Relaxed structures from a DFT study of B on Se's site in GeSe2 (I-42d)

They can include metastable forms and reference structures, such as a clean host or a free molecule. Learned potentials proposed many of the starting structures, and made any amorphous part.

A periodic cell (BGe16Se31, charge -3), relaxed in r2SCAN+rVV10:
48
Lattice="-11.5864 0 0 0 -11.5864 0 -5.7932 -5.7932 9.6418" pbc="T T T"
Ge -0.152 -0.028 0.03
Ge -5.78 -11.621 0.083
Ge -11.439 -5.64 0.138
Se -1.538 -1.662 0.99
Se -1.272 -7.281 1.129
Se -7.16 -7.268 1.187
Se -4.277 -4.42 1.204
Se -7.148 -1.611 1.226
Se -4.301 -10.2 1.281
B -10.8 -10.61 1.53
Se -10.156 -4.224 1.472
Ge -11.442 -8.811 2.288
Ge -5.697 -8.651 2.45
Ge -5.718 -3.022 2.497
Se -9.903 -11.775 2.679
Ge -11.589 -2.545 2.741
Se -13.247 -4.421 3.492
Se -7.146 -10.134 3.587
Se -10.065 -7.346 3.561
Se -4.236 -7.164 3.584
Se -4.318 -13.094 3.664
Se -12.99 -10.049 3.683
Se -7.067 -4.384 3.808
Ge -8.851 -2.764 4.499
Ge -8.663 -8.767 4.811
Ge -14.475 -3.009 4.825
Ge -14.446 -8.629 4.851
Se -12.964 -13.089 5.934
Se -10.142 -4.434 5.852
Se -7.232 -13.154 6.035
Se -4.284 -10.149 6.019
Se -10.035 -10.19 6.122
Se -7.268 -7.321 6.056
Se -13.035 -7.2 6.109
Se -4.333 -4.275 6.223
Ge -8.766 -5.792 7.141
Ge -8.523 -11.664 7.247
Ge -14.387 -11.621 7.165
Ge -14.518 -5.819 7.343
Se -7.32 -15.972 8.353
Se -10.078 -13.056 8.427
Se -12.973 -10.173 8.396
Se -15.999 -7.25 8.446
Se -10.204 -7.235 8.412
Se -15.856 -12.931 8.466
Se -7.225 -10.149 8.539
Se -13.144 -15.98 8.667
Ge -11.519 -11.609 9.614

A periodic cell (BGe16Se31, charge -1), relaxed in r2SCAN+rVV10:
48
Lattice="-11.5864 0 0 0 -11.5864 0 -5.7932 -5.7932 9.6418" pbc="T T T"
Ge -5.646 -5.819 0.029
Ge -5.811 -11.563 0.069
Ge -11.523 -5.817 0.074
Se -1.744 -1.685 0.664
Se -1.281 -7.398 1.249
Se -7.127 -7.226 1.246
Se -4.2 -4.335 1.18
Se -4.316 -10.164 1.276
Se -10.174 -4.232 1.267
Se -7.154 -1.524 1.273
B -11.098 -10.839 1.71
Ge -11.725 -2.592 2.108
Ge -11.466 -8.924 2.445
Ge -5.739 -8.692 2.479
Ge -5.674 -2.97 2.465
Se -10.572 -12.16 2.979
Se -4.25 -12.989 3.585
Se -7.168 -10.183 3.646
Se -10.06 -7.4 3.566
Se -12.814 -4.067 3.623
Se -4.364 -7.198 3.696
Se -6.965 -4.415 3.747
Se -13.11 -10.078 3.79
Ge -8.787 -2.861 4.37
Ge -14.423 -14.39 4.834
Ge -8.631 -8.77 4.865
Ge -14.509 -8.588 4.94
Se -10.102 -4.424 5.79
Se -7.265 -13.192 5.924
Se -4.259 -4.286 6.019
Se -12.982 -13.03 6.125
Se -10.05 -10.215 6.092
Se -7.266 -7.305 6.111
Se -13.032 -7.138 6.087
Se -4.285 -10.103 6.18
Ge -8.77 -5.745 7.123
Ge -8.589 -11.775 7.173
Ge -14.382 -11.546 7.333
Ge -14.466 -5.698 7.321
Se -7.31 -15.868 8.288
Se -7.208 -10.305 8.428
Se -10.244 -7.172 8.38
Se -10.081 -13.12 8.456
Se -12.907 -10.132 8.521
Se -15.972 -7.116 8.452
Se -15.799 -13.012 8.556
Se -13.125 -15.866 8.658
Ge -6.048 -5.78 9.58

A periodic cell (BGe16Se31, charge -2, atomic moments summing to 0.6 μB), relaxed in r2SCAN+rVV10:
48
Lattice="-11.5864 0 0 0 -11.5864 0 -5.7932 -5.7932 9.6418" pbc="T T T"
Ge -11.54 -11.456 0.109
B -10.87 -9.714 0.952
Se -4.322 -10.079 1.115
Se -7.164 -7.095 1.14
Se -10.13 -4.404 1.083
Se -1.397 -1.467 1.144
Se -7.157 -1.414 1.149
Se -4.239 -4.279 1.152
Se -1.529 -7.052 1.519
Ge -5.806 -8.657 2.312
Ge -11.555 -2.974 2.306
Ge -5.683 -2.838 2.351
Ge -11.771 -8.731 2.493
Se -7.367 -10.093 3.378
Se -10.172 -13.06 3.55
Se -7.188 -4.277 3.502
Se -4.317 -12.98 3.621
Se -4.37 -7.285 3.596
Se -13.049 -4.277 3.605
Se -10.243 -7.278 3.673
Se -13.111 -10.194 3.785
Ge -8.685 -8.666 4.749
Ge -8.63 -2.854 4.729
Ge -14.418 -14.374 4.864
Ge -3.008 -8.745 4.915
Se -7.205 -12.993 5.938
Se -10.069 -4.336 5.898
Se -4.32 -4.321 5.918
Se -10.051 -10.149 6
Se -7.203 -7.269 5.973
Se -13.117 -7.204 5.981
Se -13.191 -12.897 6.17
Se -4.466 -10.017 6.199
Ge -8.657 -5.799 7.135
Ge -8.613 -11.576 7.232
Ge -14.484 -5.708 7.21
Ge -14.796 -11.612 7.637
Se -12.89 -15.901 8.312
Se -12.916 -10.091 8.265
Se -10.128 -7.239 8.311
Se -7.251 -15.964 8.357
Se -10.092 -13.003 8.409
Se -7.082 -10.329 8.48
Se -15.857 -7.084 8.542
Se -15.739 -14.35 9.449
Ge -11.515 -11.461 9.538
Ge -17.204 -12.009 9.629
Ge -11.516 -5.781 9.556

A periodic cell (BGe16Se31, charge -1), relaxed in r2SCAN+rVV10:
48
Lattice="-11.5864 0 0 0 -11.5864 0 -5.7932 -5.7932 9.6418" pbc="T T T"
Ge -5.758 -5.859 0.036
Ge -5.562 -11.513 0.062
Ge -11.34 -11.408 0.251
Se -1.557 -7.242 1.023
Se -7.044 -1.482 1.135
Se -10.181 -4.369 1.172
Se -4.264 -4.369 1.151
Se -4.269 -10.06 1.311
Se -7.099 -7.277 1.291
Se -1.311 -1.344 1.293
B -10.487 -10.017 1.606
Ge -11.731 -8.565 2.386
Ge -11.593 -2.953 2.438
Ge -5.674 -2.935 2.385
Se -8.822 -10.228 2.464
Ge -5.857 -8.794 2.857
Se -4.258 -13.088 3.62
Se -4.132 -7.161 3.563
Se -7.128 -4.376 3.594
Se -10.13 -13.187 3.691
Se -13.064 -10.032 3.696
Se -10.493 -7.048 3.719
Se -13.025 -4.397 3.654
Ge -9.079 -8.73 4.505
Ge -8.542 -2.935 4.816
Ge -14.478 -8.579 4.922
Ge -14.441 -2.937 4.87
Se -7.284 -7.546 5.592
Se -7.208 -12.84 5.854
Se -13.022 -13.025 6.029
Se -10.263 -10.145 6.022
Se -4.326 -10.083 6.11
Se -9.87 -4.407 6.108
Se -4.272 -4.356 6.12
Se -12.99 -7.256 6.217
Ge -8.719 -11.54 7.153
Ge -8.431 -5.993 7.163
Ge -14.46 -11.585 7.257
Ge -14.388 -5.755 7.36
Se -7.094 -16.05 8.443
Se -15.937 -13.029 8.441
Se -10.09 -13.032 8.383
Se -7.243 -10.116 8.361
Se -9.983 -7.25 8.437
Se -12.918 -15.916 8.528
Se -12.986 -10.179 8.472
Se -15.834 -7.136 8.626
Ge -5.837 -11.581 9.585

A periodic cell (BGe32Se63, charge -3), relaxed in r2SCAN+rVV10:
96
Lattice="0 -11.5864 -9.6418 -11.5864 0 -9.6418 11.5864 0 -9.6418" pbc="T T T"
Se -1.488 -10.092 -25.257
Se -1.447 -7.251 -22.874
Se -4.348 -10.115 -22.827
Se 1.493 -10.075 -22.791
Ge 2.913 -5.807 -21.688
Ge -2.821 -5.768 -21.64
Se -1.431 -10.17 -20.507
Se -4.34 -7.183 -20.479
Se 1.413 -7.142 -20.451
Se -7.35 -10.184 -20.366
Se 4.315 -10.125 -20.431
Se -1.463 -4.29 -20.399
Ge 5.796 -11.556 -19.284
Ge 11.416 -11.563 -19.259
Ge 5.812 -5.816 -19.274
Ge 0.101 -5.606 -19.154
Se -1.569 -1.602 -18.307
Se -4.353 -10.121 -18.085
Se 1.451 -10.134 -18.083
Se -7.208 -7.217 -18.079
Se -1.362 -7.2 -18.12
Se 4.36 -7.244 -18.062
Se -4.372 -4.316 -18.087
Se 7.251 -10.176 -18.01
Se 1.397 -4.188 -17.86
B -10.804 -10.551 -17.773
Ge -11.527 -8.807 -16.962
Ge 0.027 -8.655 -16.888
Ge 5.801 -8.692 -16.858
Ge -5.731 -8.613 -16.854
Ge 5.831 -3.007 -16.832
Ge -0.006 -2.472 -16.574
Se 1.689 -0.105 -16.636
Se -1.657 -4.346 -15.818
Se -7.158 -10.084 -15.684
Se -1.438 -10.083 -15.691
Se 4.347 -10.127 -15.653
Se -10.129 -7.322 -15.718
Se 1.472 -7.23 -15.664
Se -4.226 -7.148 -15.748
Se -7.264 -4.312 -15.676
Se 7.189 -7.234 -15.613
Se -4.426 -1.462 -15.563
Se 4.515 -4.353 -15.478
Ge 2.715 -2.748 -14.801
Ge -8.688 -8.713 -14.48
Ge -2.885 -8.639 -14.485
Ge -2.937 -2.992 -14.487
Ge 2.896 -8.688 -14.444
Ge 8.665 -8.673 -14.436
Ge -8.687 -2.879 -14.44
Se -4.373 -10.132 -13.401
Se 1.475 -4.389 -13.356
Se -7.245 -7.232 -13.294
Se -1.456 -7.209 -13.254
Se -1.475 -1.491 -13.308
Se 4.303 -1.5 -13.273
Se 1.451 -10.129 -13.241
Se 4.314 -7.27 -13.201
Se 7.298 -4.37 -13.242
Se -10.11 -4.346 -13.248
Se -7.28 -1.405 -13.231
Se -4.384 -4.299 -13.119
Ge -2.943 -11.525 -12.111
Ge 2.828 -5.775 -12.084
Ge -2.876 -0.025 -12.081
Ge 2.975 -0.02 -12.092
Ge -2.914 -5.795 -12.037
Ge -8.774 -0.037 -11.98
Se -1.518 -10.088 -10.953
Se 4.321 -4.339 -10.905
Se -10.27 -1.434 -10.863
Se 1.473 -1.432 -10.881
Se 7.18 -1.385 -10.931
Se -4.331 -7.266 -10.829
Se 1.468 -7.261 -10.769
Se -7.238 -4.377 -10.823
Se -1.44 -4.383 -10.833
Se -4.357 -1.418 -10.849
Ge 5.767 -5.737 -9.669
Ge 0.04 -0.01 -9.667
Ge -0.015 -5.829 -9.616
Ge -5.808 -0.01 -9.599
Se -4.304 -4.382 -8.473
Se 4.358 -1.441 -8.455
Se -1.426 -7.24 -8.368
Se 1.428 -4.336 -8.449
Se -7.177 -1.552 -8.433
Se -1.415 -1.426 -8.432
Ge 0.005 -2.895 -7.226
Ge 5.789 -2.867 -7.218
Se -4.283 -1.488 -6.101
Se -1.426 -4.337 -6.01
Se 1.442 -1.451 -6.01
Ge -2.889 -2.892 -4.819
Se -1.483 -1.429 -3.612

A periodic cell (BGe32Se63, charge -1), relaxed in r2SCAN+rVV10:
96
Lattice="0 -11.5864 -9.6418 -11.5864 0 -9.6418 11.5864 0 -9.6418" pbc="T T T"
B 0.484 -10.818 -27.274
Ge 0.028 -8.935 -26.52
Se -1.603 -10.174 -25.232
Ge 2.856 -8.761 -24.095
Se -1.502 -7.31 -22.92
Se 1.428 -10.167 -22.845
Se -4.438 -10.105 -22.815
Ge -2.884 -5.841 -21.692
Ge -2.978 -11.531 -21.61
Se -1.429 -4.359 -20.578
Se 4.27 -10.17 -20.526
Se 1.456 -7.173 -20.454
Se -1.502 -10.135 -20.389
Se -4.307 -7.245 -20.414
Se -7.442 -10.189 -20.32
Ge 5.768 -11.559 -19.356
Ge 11.289 -11.566 -19.388
Ge 0.043 -5.68 -19.272
Ge -5.762 -5.787 -19.241
Se -1.784 -1.648 -18.576
Se 4.354 -7.278 -18.19
Se -4.456 -10.212 -18.06
Se 1.441 -10.128 -18.123
Se 7.229 -10.143 -18.138
Se -1.386 -7.13 -18.053
Se -4.314 -4.316 -18.051
Se 1.431 -4.154 -18.072
Se -7.235 -7.219 -18.048
Ge -0.11 -2.537 -17.191
Ge -5.848 -8.721 -16.86
Ge 5.776 -8.7 -16.936
Ge 0.042 -8.646 -16.913
Ge 5.725 -3.068 -16.833
Se 1.099 -0.529 -16.38
Se -1.454 -10.081 -15.765
Se -7.296 -10.188 -15.684
Se 4.327 -10.136 -15.734
Se -10.171 -7.398 -15.738
Se -4.379 -7.246 -15.734
Se 1.498 -7.224 -15.703
Se 7.147 -7.236 -15.68
Se -7.203 -4.289 -15.662
Se -1.152 -3.984 -15.62
Se -4.343 -1.389 -15.65
Se 4.451 -4.463 -15.486
Ge 2.647 -2.92 -14.741
Ge 2.925 -8.684 -14.486
Ge 8.563 -8.683 -14.458
Ge -2.892 -8.649 -14.545
Ge 8.639 -2.968 -14.507
Ge -2.861 -2.801 -14.458
Se -4.384 -10.119 -13.438
Se 1.433 -10.13 -13.35
Se -1.429 -7.181 -13.389
Se -7.282 -7.274 -13.307
Se -10.13 -4.374 -13.32
Se 7.235 -4.418 -13.25
Se -4.271 -4.34 -13.334
Se 4.229 -1.603 -13.304
Se 4.365 -7.356 -13.171
Se 1.489 -4.518 -13.221
Se -7.313 -1.42 -13.224
Se -1.507 -1.416 -13.105
Ge -2.973 -11.569 -12.221
Ge -8.685 -5.798 -12.093
Ge -2.862 -5.802 -12.101
Ge 2.914 -0.108 -12.117
Ge 2.787 -11.574 -12.048
Ge 2.895 -5.89 -12.001
Se -1.575 -10.071 -11.042
Se -4.344 -7.26 -10.964
Se 7.148 -1.4 -11.012
Se -7.205 -4.374 -10.925
Se 1.413 -1.471 -10.855
Se -10.342 -1.378 -10.941
Se -1.435 -4.452 -10.786
Se 4.364 -4.415 -10.837
Se -4.445 -1.426 -10.829
Se 1.474 -7.371 -10.746
Ge -5.769 -5.83 -9.714
Ge -0.009 -5.941 -9.604
Ge -5.937 -0.075 -9.57
Ge -0.005 -0.025 -9.641
Se -4.363 -4.367 -8.513
Se 4.378 -1.45 -8.475
Se -1.41 -7.449 -8.426
Se 1.405 -4.432 -8.426
Se -7.316 -1.595 -8.386
Se -1.45 -1.465 -8.422
Ge -0.027 -2.957 -7.251
Ge 5.828 -2.85 -7.233
Se -4.374 -1.56 -6.101
Se 1.42 -1.491 -6.07
Se -1.464 -4.401 -6.04
Ge 2.887 -2.881 -4.836
Se -1.516 -1.469 -3.712

A periodic cell (BGe32Se63, charge -2, atomic moments summing to 0.6 μB), relaxed in r2SCAN+rVV10:
96
Lattice="0 -11.5864 -9.6418 -11.5864 0 -9.6418 11.5864 0 -9.6418" pbc="T T T"
Ge -0.189 -8.764 -26.414
Se -1.543 -10.215 -25.107
Ge 2.806 -8.683 -24.102
Ge -2.951 -8.731 -23.957
Se 1.452 -10.16 -22.826
Se -1.5 -7.246 -22.81
Se -4.372 -10.151 -22.702
Ge 2.887 -5.825 -21.664
Ge -2.926 -5.766 -21.642
Se -7.25 -10.149 -20.474
Se -1.447 -4.327 -20.464
Se -1.437 -10.208 -20.39
Se 4.338 -10.161 -20.421
Se -4.347 -7.161 -20.386
Se 1.429 -7.233 -20.438
Ge 5.818 -5.863 -19.27
Ge -0.011 -5.768 -19.248
Se -4.432 -10.11 -18.081
Se -1.438 -7.249 -18.065
Se -7.263 -7.096 -18.076
Se 1.411 -4.306 -18.054
Se -1.449 -1.37 -18.094
Se 1.452 -10.163 -18.026
Se 7.248 -10.143 -18.032
Se 4.377 -7.267 -18.022
Se -4.331 -4.306 -17.993
Ge -5.893 -8.643 -16.919
Ge 5.811 -2.945 -16.884
Ge -0.026 -2.809 -16.88
Ge 0.01 -8.69 -16.85
Ge 5.785 -8.741 -16.795
Ge -5.77 -2.873 -16.79
Se -7.406 -10.087 -15.8
Se 1.476 -1.379 -15.756
Se -1.484 -10.152 -15.725
Se -4.41 -7.28 -15.665
Se -1.438 -4.283 -15.666
Se 4.295 -10.134 -15.616
Se 1.432 -7.256 -15.63
Se -7.208 -4.332 -15.591
Se 4.351 -4.318 -15.643
Se -10.321 -7.291 -15.536
Se 7.164 -7.305 -15.513
Se -4.35 -1.439 -15.543
Ge -2.947 -8.744 -14.498
Ge 2.877 -2.849 -14.473
Ge 2.921 -8.636 -14.37
Ge -8.689 -2.912 -14.411
Ge -2.886 -2.909 -14.395
Se -4.414 -10.198 -13.344
Se 1.435 -10.178 -13.325
Se -7.29 -7.279 -13.253
Se -1.501 -7.282 -13.328
Se 4.355 -1.371 -13.328
Se 4.216 -7.133 -13.168
Se -4.32 -4.385 -13.222
Se -10.133 -4.339 -13.186
Se 7.261 -4.309 -13.249
Se 1.48 -4.216 -13.23
Se -7.288 -1.45 -13.181
Se -1.442 -1.528 -13.121
Ge 8.605 -0.016 -12.055
Ge 2.836 -11.564 -12.018
Ge -2.881 -5.852 -12.032
Ge -2.887 -0.048 -11.962
Ge 2.924 -0.018 -12.026
Ge 2.626 -5.836 -11.716
Se 4.452 -4.291 -11.008
Se -1.576 -10.149 -10.887
Se -4.366 -7.304 -10.876
Se 7.158 -1.465 -10.856
Se -1.297 -4.627 -10.825
Se -7.23 -4.414 -10.814
Se -4.339 -1.478 -10.759
Se 1.498 -1.48 -10.809
Se -10.205 -1.333 -10.757
Se 1.463 -8.383 -9.908
Ge 5.768 -5.642 -9.648
Ge 0.047 -0.064 -9.587
Ge -5.827 -0.023 -9.632
Ge 5.795 -0.009 -9.581
Ge 0.002 -11.39 -9.548
Ge -0.008 -6.282 -9.529
B 0.708 -9.652 -8.722
Se 1.42 -4.555 -8.519
Se -4.328 -4.397 -8.444
Se -1.375 -1.561 -8.429
Se -7.233 -1.496 -8.432
Se 4.363 -1.417 -8.32
Se -1.659 -7.123 -8.02
Ge 0.059 -3.082 -7.279
Se -4.317 -1.494 -6.066
Se -1.458 -4.394 -6.004
Se 1.42 -1.567 -6.036
Ge -2.855 -2.9 -4.829
Se -1.484 -1.426 -3.595

A periodic cell (BGe16Se31, charge -3), relaxed in r2SCAN+rVV10:
48
Lattice="-11.5864 0 0 0 -11.5864 0 -5.7932 -5.7932 9.6418" pbc="T T T"
Ge -5.574 -11.54 0.045
Ge -11.603 -5.803 0.039
Ge -5.729 -5.865 0.113
Ge -11.468 -11.431 0.222
Se -4.217 -10.087 1.21
Se -10.12 -4.36 1.217
Se -4.215 -4.336 1.181
Se -1.393 -1.457 1.219
Se -7.06 -1.438 1.228
Se -7.088 -7.288 1.341
Se -1.46 -7.164 1.284
B -10.523 -10.056 1.435
Se -8.721 -10.142 1.76
Ge -11.56 -2.91 2.418
Ge -5.656 -2.921 2.394
Ge -11.546 -8.622 2.476
Ge -5.844 -8.955 2.8
Se -10.083 -13.099 3.621
Se -4.194 -7.243 3.611
Se -7.13 -4.336 3.608
Se -4.259 -13.07 3.667
Se -13.043 -10.068 3.69
Se -12.95 -4.338 3.716
Se -10.204 -7.273 3.844
Ge -8.51 -8.964 4.521
Ge -8.552 -14.466 4.826
Ge -14.406 -14.484 4.901
Ge -14.437 -8.623 4.905
Se -7.19 -12.87 5.927
Se -7.185 -7.243 5.995
Se -12.989 -12.994 6.082
Se -10.176 -10.142 6.075
Se -4.294 -10.087 6.149
Se -9.944 -4.295 6.089
Se -4.252 -4.349 6.098
Se -12.966 -7.258 6.171
Ge -8.761 -11.566 7.198
Ge -8.457 -5.8 7.24
Ge -14.436 -11.564 7.318
Ge -14.378 -5.769 7.338
Se -12.791 -15.933 8.347
Se -7.203 -10.185 8.395
Se -10.001 -7.195 8.408
Se -7.135 -15.885 8.538
Se -10.04 -13.057 8.526
Se -15.9 -13.022 8.489
Se -12.949 -10.168 8.524
Se -15.824 -7.111 8.624

A periodic cell (BGe32Se63, charge -3), relaxed in r2SCAN+rVV10:
96
Lattice="0 -11.5864 -9.6418 -11.5864 0 -9.6418 11.5864 0 -9.6418" pbc="T T T"
Se -1.59 -10.082 -25.407
Ge -2.912 -8.688 -24.088
Se 1.354 -10.133 -22.904
Se -1.471 -7.203 -22.923
Se -4.342 -10.095 -22.823
Ge 2.761 -11.553 -21.767
Ge -8.65 -11.573 -21.658
Ge -2.923 -5.815 -21.666
Se -7.073 -10.172 -20.61
Se 4.296 -10.145 -20.581
Se 1.463 -7.227 -20.57
Se -1.45 -10.189 -20.489
Se -1.445 -4.376 -20.487
Se -4.346 -7.224 -20.42
Ge 5.73 -11.546 -19.339
Ge 0.049 -5.818 -19.325
Ge -5.684 -11.569 -19.249
Ge -11.554 -11.442 -19.169
Ge -5.825 -5.819 -19.178
Se -4.309 -10.072 -18.153
Se 1.435 -10.131 -18.102
Se 7.186 -10.137 -18.099
Se -1.409 -7.223 -18.083
Se 4.359 -7.231 -18.101
Se 1.442 -4.348 -18.087
Se -4.362 -4.25 -18.122
Se -1.434 -1.471 -18.133
B -10.604 -10.056 -17.962
Se -7.18 -7.257 -17.965
Se -8.813 -10.196 -17.609
Ge 0.01 -8.689 -16.876
Ge 5.776 -8.678 -16.876
Ge -0.031 -2.915 -16.901
Ge -5.912 -8.934 -16.55
Se -4.191 -7.252 -15.864
Se 4.331 -10.119 -15.666
Se 1.478 -7.247 -15.685
Se -7.238 -4.329 -15.682
Se -1.478 -4.348 -15.683
Se 4.371 -4.338 -15.677
Se 1.401 -1.497 -15.658
Se -1.378 -10.109 -15.608
Se 7.174 -7.247 -15.612
Se -4.363 -1.437 -15.646
Se -10.309 -7.319 -15.49
Ge -8.58 -8.979 -14.837
Ge -2.883 -8.605 -14.519
Ge -8.68 -2.895 -14.455
Ge -2.904 -2.891 -14.47
Ge 2.918 -2.893 -14.483
Ge 2.892 -8.686 -14.443
Ge 8.718 -2.892 -14.425
Se -7.284 -7.229 -13.365
Se -4.34 -10.083 -13.334
Se -4.341 -4.351 -13.28
Se 1.489 -4.354 -13.267
Se -7.244 -1.417 -13.289
Se -1.457 -1.421 -13.303
Se 4.295 -1.363 -13.325
Se 1.473 -10.135 -13.226
Se -1.433 -7.25 -13.208
Se 4.33 -7.242 -13.233
Se -10.095 -4.291 -13.198
Se 7.253 -4.318 -13.223
Ge -2.918 -11.52 -12.075
Ge -8.597 -5.821 -12.121
Ge -2.885 -5.775 -12.068
Ge 2.9 -5.796 -12.01
Ge -2.91 -0.027 -12.048
Se -4.349 -7.205 -10.877
Se 4.384 -4.367 -10.869
Se -1.424 -4.318 -10.897
Se -4.343 -1.491 -10.874
Se 7.202 -1.385 -10.899
Se -1.507 -10.108 -10.822
Se 1.425 -7.221 -10.812
Se -7.281 -4.326 -10.768
Se 1.485 -1.471 -10.783
Se -10.141 -1.336 -10.788
Ge -5.789 -5.771 -9.663
Ge -0.044 -5.774 -9.625
Ge 0.006 -0.025 -9.646
Se -1.523 -7.148 -8.444
Se -4.309 -4.417 -8.401
Se 1.424 -4.349 -8.421
Se -7.157 -1.427 -8.376
Se -1.441 -1.421 -8.39
Se 4.336 -1.41 -8.438
Ge -0.032 -8.629 -7.266
Ge -5.734 -2.921 -7.247
Ge 0.004 -2.891 -7.22
Ge 5.78 -2.863 -7.233
Se -1.422 -4.33 -5.986
Se -4.311 -1.48 -6.015
Se 1.456 -1.454 -6.027
Se -1.456 -1.422 -3.575

A periodic cell (BGe16Se31, charge -3), relaxed in r2SCAN+rVV10:
48
Lattice="-11.5864 0 0 0 -11.5864 0 -5.7932 -5.7932 9.6418" pbc="T T T"
Ge -5.843 -11.567 0.149
Ge -5.674 -5.834 0.067
Se -1.673 -1.758 0.654
Se -1.22 -7.397 1.207
Se -4.16 -4.429 1.233
Se -10.17 -4.257 1.179
Se -7.162 -7.226 1.272
Se -7.121 -1.613 1.323
Se -4.369 -10.159 1.36
B -11.254 -10.935 1.773
Ge -11.159 -8.889 2.124
Ge -11.625 -2.577 2.109
Ge -5.626 -3.038 2.501
Ge -5.766 -8.642 2.571
Se -10.18 -12.349 2.718
Se -12.882 -10.386 2.882
Se -4.217 -13.033 3.595
Se -7.306 -10.158 3.597
Se -12.78 -4.063 3.606
Se -10.186 -7.363 3.668
Se -6.91 -4.476 3.814
Se -4.458 -7.253 3.894
Ge -8.827 -2.989 4.338
Ge -14.319 -8.801 4.818
Ge -14.341 -14.382 4.86
Ge -8.726 -8.763 4.872
Se -10.141 -4.49 5.82
Se -7.362 -13.219 5.873
Se -12.922 -12.928 6.066
Se -10.168 -10.239 6.05
Se -13.066 -7.046 6.068
Se -4.211 -4.199 6.078
Se -7.338 -7.355 6.154
Se -4.331 -10.103 6.277
Ge -8.68 -11.79 7.123
Ge -8.82 -5.795 7.191
Ge -14.44 -11.559 7.298
Ge -14.443 -5.704 7.331
Se -7.384 -15.919 8.329
Se -7.282 -10.311 8.345
Se -16.045 -7.153 8.258
Se -10.107 -13.135 8.48
Se -12.93 -10.18 8.53
Se -10.283 -7.194 8.477
Se -15.8 -13.038 8.562
Se -13.222 -15.885 8.834
Ge -17.355 -11.593 9.637
Ge -5.983 -5.81 9.554

A periodic cell (BGe16Se31, charge -3), relaxed in r2SCAN+rVV10:
48
Lattice="-11.5864 0 0 0 -11.5864 0 -5.7932 -5.7932 9.6418" pbc="T T T"
Ge -11.086 -11.07 0.084
Ge -11.644 -5.987 0.279
Ge -5.972 -5.826 0.304
B -10.261 -9.188 0.847
Se -8.344 -8.256 0.943
Se -4.639 -10.136 1.125
Se -10.033 -4.418 1.139
Se -4.228 -4.234 1.158
Se -7.231 -1.481 1.16
Se -0.953 -1.139 1.179
Se -1.501 -6.978 1.814
Ge -6.385 -8.958 2.285
Ge -5.623 -2.828 2.342
Ge -11.369 -2.821 2.354
Ge -11.492 -8.619 2.482
Se -4.767 -7.434 3.315
Se -13.053 -10.109 3.519
Se -7.089 -4.321 3.524
Se -4.342 -12.867 3.603
Se -12.943 -4.096 3.563
Se -9.93 -13.077 3.67
Se -7.327 -10.431 3.876
Se -10.144 -7.342 4.02
Ge -3.109 -8.705 4.603
Ge -14.346 -14.19 4.808
Ge -8.488 -2.964 4.855
Ge -8.643 -8.852 5.025
Se -13.178 -7.136 5.596
Se -4.235 -4.2 5.815
Se -9.922 -4.408 6.048
Se -7.131 -13.098 6.109
Se -4.32 -9.989 6.09
Se -13.099 -12.807 6.16
Se -7.137 -7.389 6.186
Se -10.079 -10.236 6.283
Ge -14.427 -5.723 6.963
Ge -8.672 -11.762 7.423
Ge -8.535 -5.87 7.357
Ge -14.603 -11.418 7.659
Se -12.791 -16.015 8.046
Se -12.692 -10.055 8.3
Se -10.072 -7.338 8.417
Se -15.793 -6.962 8.413
Se -7.181 -15.885 8.517
Se -7.012 -10.355 8.457
Se -10.044 -13.047 8.747
Se -16.471 -13.751 8.896
Ge -11.62 -5.91 9.481

A periodic cell (BGe16Se31, charge -1), relaxed in r2SCAN+rVV10:
48
Lattice="-11.5864 0 0 0 -11.5864 0 -5.7932 -5.7932 9.6418" pbc="T T T"
Ge -0.216 -11.128 0.044
Ge -11.569 -6.294 0.285
B -11.381 -9.254 0.883
Se -1.493 -1.354 1.044
Se -4.197 -4.294 1.12
Se -7.149 -1.432 1.095
Se -4.301 -10.165 1.177
Se -7.076 -7.153 1.168
Se -10.229 -4.566 1.282
Se -1.375 -7.969 1.416
Ge -11.655 -2.858 2.233
Ge -5.667 -2.847 2.29
Ge -5.695 -8.655 2.365
Ge -11.243 -9.122 2.934
Se -10.15 -13.02 3.399
Se -7.248 -10.101 3.449
Se -7.201 -4.294 3.404
Se -13.059 -4.246 3.524
Se -4.332 -12.975 3.584
Se -4.222 -7.262 3.569
Se -10.112 -7.306 3.927
Se -12.981 -10.271 4.058
Ge -8.66 -2.864 4.598
Ge -14.482 -14.403 4.829
Ge -8.47 -8.709 4.911
Ge -14.51 -8.692 4.985
Se -10.132 -4.346 5.714
Se -7.201 -13.028 5.806
Se -4.377 -4.312 5.934
Se -13.173 -13.021 6.135
Se -7.087 -7.244 6.115
Se -13.107 -7.128 6.108
Se -9.914 -10.132 6.161
Se -4.363 -10.008 6.224
Ge -8.73 -5.777 7.015
Ge -8.586 -11.761 7.238
Ge -14.522 -5.622 7.273
Ge -14.685 -11.646 7.639
Se -7.424 -15.813 8.113
Se -12.82 -10.124 8.252
Se -10.154 -7.166 8.293
Se -12.942 -15.791 8.36
Se -10.043 -13.125 8.481
Se -6.988 -10.592 8.551
Se -15.953 -6.804 8.739
Se -15.976 -13.926 9.326
Ge -11.565 -17.311 9.54
Ge -11.465 -11.506 9.542
